Relaxed structures: KMgSbCl6

In KMgSbCl6, a fraction x of the Cl atoms was replaced by Br. Every composition used one cell of 9 atoms with 6 of these sites, and the atoms and the lattice relaxed.

KMgSbCl6 (P312), relaxed in PBEsol (our DFT code):
{"group": "P312", "cell": {"a": 6.687, "c": 6.831}, "sites": [["Cl", "6l", 0.0171, 0.3765, 0.2856], ["K", "1a", 0, 0, 0], ["Mg", "1d", "1/3", "2/3", 0.5], ["Sb", "1f", "2/3", "1/3", 0.5]]}

KMgSbCl6 (P312), relaxed in WC (GPAW):
{"group": "P312", "cell": {"a": 6.686, "c": 6.924}, "sites": [["Cl", "6l", 0.0168, 0.3757, 0.2886], ["K", "1a", 0, 0, 0], ["Mg", "1d", "1/3", "2/3", 0.5], ["Sb", "1f", "2/3", "1/3", 0.5]]}

KMgSbCl6 (P312), relaxed in SCAN (VASP):
{"group": "P312", "cell": {"a": 6.702, "c": 6.739}, "sites": [["Cl", "6l", 0.0185, 0.3767, 0.2831], ["K", "1a", 0, 0, 0], ["Mg", "1d", "1/3", "2/3", 0.5], ["Sb", "1f", "2/3", "1/3", 0.5]]}

KMgSbCl6 (P312), relaxed in OFR2 (VASP):
{"group": "P312", "cell": {"a": 6.658, "c": 6.617}, "sites": [["Cl", "6l", 0.0184, 0.3779, 0.2791], ["K", "1a", 0, 0, 0], ["Mg", "1d", "1/3", "2/3", 0.5], ["Sb", "1f", "2/3", "1/3", 0.5]]}

KMgSbCl6 (P312), relaxed in ωB97X (VASP):
{"group": "P312", "cell": {"a": 6.761, "c": 6.664}, "sites": [["Cl", "6l", 0.0163, 0.3775, 0.2804], ["K", "1a", 0, 0, 0], ["Mg", "1d", "1/3", "2/3", 0.5], ["Sb", "1f", "2/3", "1/3", 0.5]]}

KMgSbCl6 (P312), relaxed in PBEsol+D3(BJ) (SIESTA) (doubtful: it relaxed to a cell whose proportions differ from the given one's by over 8%):
{"group": "P312", "cell": {"a": 6.708, "c": 6.118}, "sites": [["Cl", "6l", 0.0187, 0.3887, 0.2556], ["K", "1a", 0, 0, 0], ["Mg", "1d", "1/3", "2/3", 0.5], ["Sb", "1f", "2/3", "1/3", 0.5]]}

KMgSbBr2Cl4 (C2), relaxed in PBEsol (our DFT code):
{"group": "C2", "cell": {"a": 6.885, "b": 11.602, "c": 6.949, "beta": 93.57}, "sites": [["Br", "4c", 0.2086, 0.8181, 0.741], ["Cl", "4c", 0.1447, 0.4872, 0.708], ["Cl", "4c", 0.1855, 0.1848, 0.7012], ["K", "2a", 0, 0.0248, 0], ["Mg", "2b", 0, 0.3306, 0.5], ["Sb", "2b", 0, 0.6645, 0.5]]}

KMgSbBr2Cl4 (C2), relaxed in r2SCAN (our DFT code):
{"group": "C2", "cell": {"a": 6.942, "b": 11.65, "c": 6.96, "beta": 93.71}, "sites": [["Br", "4c", 0.2084, 0.8184, 0.7425], ["Cl", "4c", 0.1452, 0.4869, 0.7078], ["Cl", "4c", 0.1855, 0.1841, 0.6998], ["K", "2a", 0, 0.0256, 0], ["Mg", "2b", 0, 0.3305, 0.5], ["Sb", "2b", 0, 0.6649, 0.5]]}

KMgSbBr2Cl4 (C2), relaxed in OFR2 (VASP):
{"group": "C2", "cell": {"a": 6.883, "b": 11.498, "c": 6.761, "beta": 93.51}, "sites": [["Br", "4c", 0.2113, 0.8185, 0.7489], ["Cl", "4c", 0.1423, 0.4872, 0.714], ["Cl", "4c", 0.1849, 0.1846, 0.7043], ["K", "2a", 0, 0.0234, 0], ["Mg", "2b", 0, 0.3307, 0.5], ["Sb", "2b", 0, 0.6652, 0.5]]}

KMgSbBr4Cl2 (C2), relaxed in PBEsol (our DFT code):
{"group": "C2", "cell": {"a": 6.829, "b": 12.127, "c": 7.064, "beta": 93.32}, "sites": [["Br", "4c", 0.1233, 0.5036, 0.276], ["Br", "4c", 0.1575, 0.8098, 0.2661], ["Cl", "4c", 0.1875, 0.1785, 0.3029], ["K", "2a", 0, 0.0201, 0], ["Mg", "2b", 0, 0.6651, 0.5], ["Sb", "2b", 0, 0.3311, 0.5]]}

KMgSbBr4Cl2 (C2), relaxed in r2SCAN (our DFT code):
{"group": "C2", "cell": {"a": 6.883, "b": 12.206, "c": 7.08, "beta": 93.07}, "sites": [["Br", "4c", 0.126, 0.503, 0.2769], ["Br", "4c", 0.159, 0.8104, 0.2657], ["Cl", "4c", 0.1895, 0.178, 0.3034], ["K", "2a", 0, 0.0205, 0], ["Mg", "2b", 0, 0.6654, 0.5], ["Sb", "2b", 0, 0.3312, 0.5]]}

KMgSbBr4Cl2 (C2), relaxed in WC (GPAW):
{"group": "C2", "cell": {"a": 6.832, "b": 12.124, "c": 7.176, "beta": 93.43}, "sites": [["Br", "4c", 0.1235, 0.5034, 0.2793], ["Br", "4c", 0.1565, 0.8103, 0.2703], ["Cl", "4c", 0.1864, 0.1781, 0.3059], ["K", "2a", 0, 0.0206, 0], ["Mg", "2b", 0, 0.6648, 0.5], ["Sb", "2b", 0, 0.3309, 0.5]]}

KMgSbBr4Cl2 (C2), relaxed in SCAN (VASP):
{"group": "C2", "cell": {"a": 6.872, "b": 12.162, "c": 6.985, "beta": 92.96}, "sites": [["Br", "4c", 0.1276, 0.5033, 0.2759], ["Br", "4c", 0.1594, 0.8096, 0.2623], ["Cl", "4c", 0.1927, 0.1787, 0.2999], ["K", "2a", 0, 0.0201, 0], ["Mg", "2b", 0, 0.6657, 0.5], ["Sb", "2b", 0, 0.331, 0.5]]}

KMgSbBr4Cl2 (C2), relaxed in OFR2 (VASP):
{"group": "C2", "cell": {"a": 6.798, "b": 12.086, "c": 6.889, "beta": 92.81}, "sites": [["Br", "4c", 0.1257, 0.5044, 0.2721], ["Br", "4c", 0.1589, 0.8093, 0.2607], ["Cl", "4c", 0.1901, 0.1788, 0.2984], ["K", "2a", 0, 0.0189, 0], ["Mg", "2b", 0, 0.665, 0.5], ["Sb", "2b", 0, 0.3309, 0.5]]}

KMgSbBr4Cl2 (C2), relaxed in ωB97X (VASP):
{"group": "C2", "cell": {"a": 7.032, "b": 12.178, "c": 6.892, "beta": 93.01}, "sites": [["Br", "4c", 0.1288, 0.4974, 0.2765], ["Br", "4c", 0.1672, 0.8116, 0.2565], ["Cl", "4c", 0.2057, 0.177, 0.2955], ["K", "2a", 0, 0.023, 0], ["Mg", "2b", 0, 0.6717, 0.5], ["Sb", "2b", 0, 0.3333, 0.5]]}

KMgSbBr4Cl2 (C2), relaxed in PBEsol+D3(BJ) (SIESTA) (doubtful: it relaxed to a cell whose proportions differ from the given one's by over 8%):
{"group": "C2", "cell": {"a": 6.883, "b": 12.019, "c": 6.375, "beta": 92.82}, "sites": [["Br", "4c", 0.1253, 0.5044, 0.2577], ["Br", "4c", 0.1693, 0.8033, 0.2311], ["Cl", "4c", 0.2011, 0.185, 0.2715], ["K", "2a", 0, 0.0165, 0], ["Mg", "2b", 0, 0.6684, 0.5], ["Sb", "2b", 0, 0.3296, 0.5]]}

KMgSbBr5Cl (P1), relaxed in PBEsol (our DFT code):
9
Lattice="6.9344 -0.0438 0.0968 -3.5053 6.1069 -0.1488 0.1 -0.12 7.1138" pbc="T T T"
Br -1.126 2.188 1.92
Br -0.947 5.93 1.912
Br 2.175 3.857 2.003
Mg -0.012 4.007 3.536
Sb 3.5 1.957 3.573
Cl -2.071 3.827 4.905
Br 0.868 5.986 5.098
Br 1.216 2.291 5.176
K -3.331 5.867 6.843

KMgSbBr5Cl (P1), relaxed in r2SCAN (our DFT code):
9
Lattice="6.9895 -0.0458 0.0939 -3.5345 6.1546 -0.1484 0.0978 -0.122 7.1256" pbc="T T T"
Br -1.145 2.205 1.917
Br -0.962 5.981 1.918
Br 2.191 3.888 2.007
Mg -0.016 4.035 3.546
Sb 3.526 1.97 3.576
Cl -2.085 3.862 4.911
Br 0.885 6.034 5.103
Br 1.217 2.295 5.181
K -3.362 5.909 6.86

KMgSbBr5Cl (P1), relaxed in OFR2 (VASP):
9
Lattice="6.8971 -0.0503 0.089 -3.4922 6.0985 -0.1369 0.0942 -0.1135 6.927" pbc="T T T"
Br -1.108 2.184 1.839
Br -0.963 5.906 1.836
Br 2.162 3.871 1.928
Mg -0.018 4.003 3.444
Sb 3.478 1.95 3.473
Cl -2.059 3.802 4.815
Br 0.836 5.974 5.011
Br 1.21 2.309 5.082
K -3.327 5.873 6.652

KMgSbBr6 (P312), relaxed in PBEsol (our DFT code):
{"group": "P312", "cell": {"a": 7.048, "c": 7.166}, "sites": [["Br", "6l", 0.0147, 0.3755, 0.2801], ["K", "1a", 0, 0, 0], ["Mg", "1d", "1/3", "2/3", 0.5], ["Sb", "1f", "2/3", "1/3", 0.5]]}

KMgSbBr6 (P312), relaxed in r2SCAN (our DFT code):
{"group": "P312", "cell": {"a": 7.105, "c": 7.174}, "sites": [["Br", "6l", 0.0145, 0.3745, 0.2802], ["K", "1a", 0, 0, 0], ["Mg", "1d", "1/3", "2/3", 0.5], ["Sb", "1f", "2/3", "1/3", 0.5]]}

KMgSbBr6 (P312), relaxed in SCAN (VASP):
{"group": "P312", "cell": {"a": 7.085, "c": 7.09}, "sites": [["Br", "6l", 0.0156, 0.3758, 0.2777], ["K", "1a", 0, 0, 0], ["Mg", "1d", "1/3", "2/3", 0.5], ["Sb", "1f", "2/3", "1/3", 0.5]]}

KMgSbBr6 (P312), relaxed in OFR2 (VASP):
{"group": "P312", "cell": {"a": 7.025, "c": 6.986}, "sites": [["Br", "6l", 0.0159, 0.3762, 0.2756], ["K", "1a", 0, 0, 0], ["Mg", "1d", "1/3", "2/3", 0.5], ["Sb", "1f", "2/3", "1/3", 0.5]]}
